Sc4InBP6 (P3m1)

This crystal was modelled from Ga4AlBN6 (P3m1; itself made from GaN by substitution) by replacing Ga by Sc, then replacing Al by In, then replacing N by P.

How was it computed?
The DFT code relaxed the cell in r2SCAN, with the DFT code's soft PAW datasets, plane waves to 500 eV, Gaussian smearing of 0.02 eV. That geometry also served for the hybrid HSE06. A copy was also relaxed with PBEsol.

Computing times, on virtual CPUs of a shared Intel Xeon (Granite Rapids) server
Method | k-points | One run
r2SCAN | 8×8×2 | 2.9 min on 1 CPU
PBEsol | 8×8×2 | 94 s on 1 CPU
HSE06 | 4×4×1 | 3.4 min on 1 CPU
One run is the wall time to compute the 12-atom cell from scratch, at fixed geometry with those k-points, plus any analysis of its bands, orbitals and charges, which differs between methods.

A machine-learned potential finds that this structure, once disturbed, distorts and gains at least 308 meV per atom. The formation energy's elemental references include orthorhombic P. In PBEsol, the conduction edge lies off the points of symmetry and was only roughly located, which at times puts the electron mass 10% or more off. In PBEsol, the valence edge lies off the points of symmetry and was only roughly located, which at times puts the hole mass 10% or more off.

Where are the atoms?
The crystal is trigonal (P3m1). Its primitive cell in fractional coordinates:
a, b, c = 4.348, 4.348, 16.505 Å; α, β, γ = 90°, 90°, 120°
B 0 0 0.5293
P 0 0 0.3262
P 0.6667 0.3333 0.1325
P 0 0 0.6435
P 0.6667 0.3333 0.4796
P 0 0 0.9599
P 0.6667 0.3333 0.7969
In 0 0 0.1689
Sc 0.6667 0.3333 0.3103
Sc 0.6667 0.3333 0.6345
Sc 0 0 0.8051
Sc 0.6667 0.3333 0.9632

Sc has 5 P at 2.51 to 2.93 Å; In has 4 P at 2.58 to 2.60 Å.

What does the calculation predict?
Property | r2SCAN | HSE06 | PBEsol
Band gap (eV) | 0.18 | 0.27 | 0.36
Formation energy (eV/atom) | −0.675 | n/a | −0.525
Volume per atom (Å³) | 22.52 | n/a | 21.56
Harmonic-mean electron mass (m_e) | n/a | n/a | 0.710
Harmonic-mean hole mass (m_e) | n/a | n/a | 0.47

What is known of its stability?
At 0 K, the machine-learned potential PET-OMat-S finds it unstable, with imaginary vibration at the zone centre (down to 180i cm⁻¹).